Tetragonal WRu2Pd from first principles

This crystal was derived from WRu2Pt (P4/mmm) by replacing Pt by Pd.

The geometry is from r2SCAN (our DFT code, 500 eV cutoff) under symmetry constraints. Values from PBEsol (our DFT code) follow a separate relaxation.

Computing times, on virtual CPUs of a shared AMD EPYC server
Method | k-points | One run
r2SCAN (our DFT code) | 9×9×9 | 26 s on 1 CPU
PBEsol (our DFT code) | 9×9×9 | 17 s on 1 CPU
MS2 (GPAW) | 9×9×9 | not given
One run is the wall time to compute the 4-atom cell from scratch, at fixed geometry with those k-points, plus any analysis of its bands, orbitals and charges, which differs between methods.

The plasma energy is the unscreened one, from the bands' slopes on the Fermi surface, which was sampled on a fine grid of its own, and not on the k-mesh. It is not the plasmon's energy, which is shifted by transitions between bands. Among metals that have been measured, Drude fits to optical data mostly come within 10% of such values for simple and noble metals. They are up to about 40% lower for transition metals and their compounds, and lower still for strongly correlated ones. The mean over directions is a root mean square. Spin-orbit coupling can matter with W: in tests on metals with 5d elements, it lowered the plasma energy by 5% typically and 17% at most. The resistivity is only the part that phonons cause in a perfect, ordered crystal, by the Boltzmann equation with harmonic phonons and no thermal expansion. In tests, half of 74 compounds measured 1.1 to 2 times r2SCAN's value, or 1.2 to 2.1 times PBEsol's, in part from their defects. A quarter measured more, carbides often several times as much, and a few about a third less than was computed. Spin-orbit coupling is left out, and can matter with W: in tests with Ta, W, Re, Ir and Pt, leaving it out put the resistivity 4 to 36% low. The mean over directions is the inverse of the mean conductivity, and is near a polycrystal's value.

Property | Method and value
Formation energy (eV/atom) | r2SCAN gives 0.022, PBEsol gives −0.011
Volume per atom (Å³) | r2SCAN gives 14.25, PBEsol gives 14.05
Resistivity from phonons at 300 K (mean over directions), in μΩ cm | r2SCAN gives 11.6, PBEsol gives 11.2
Drude plasma energy (mean over directions), in eV | r2SCAN gives 5.88, PBEsol gives 5.78

It has no band gap in r2SCAN, and the states at the Fermi level are mainly Ru d.

At 0 K, r2SCAN finds no imaginary vibration in a supercell of 144 atoms. In r2SCAN it is unstable against its elements.

data_WRu2Pd
_symmetry_space_group_name_H-M 'P4/mmm'
_symmetry_Int_Tables_number 123
_cell_length_a 3.907
_cell_length_b 3.907
_cell_length_c 3.734
_cell_angle_alpha 90
_cell_angle_beta 90
_cell_angle_gamma 90
loop_
_atom_site_label
_atom_site_fract_x
_atom_site_fract_y
_atom_site_fract_z
Ru1 0 0.5 0.5
W1 0 0 0
Pd1 0.5 0.5 0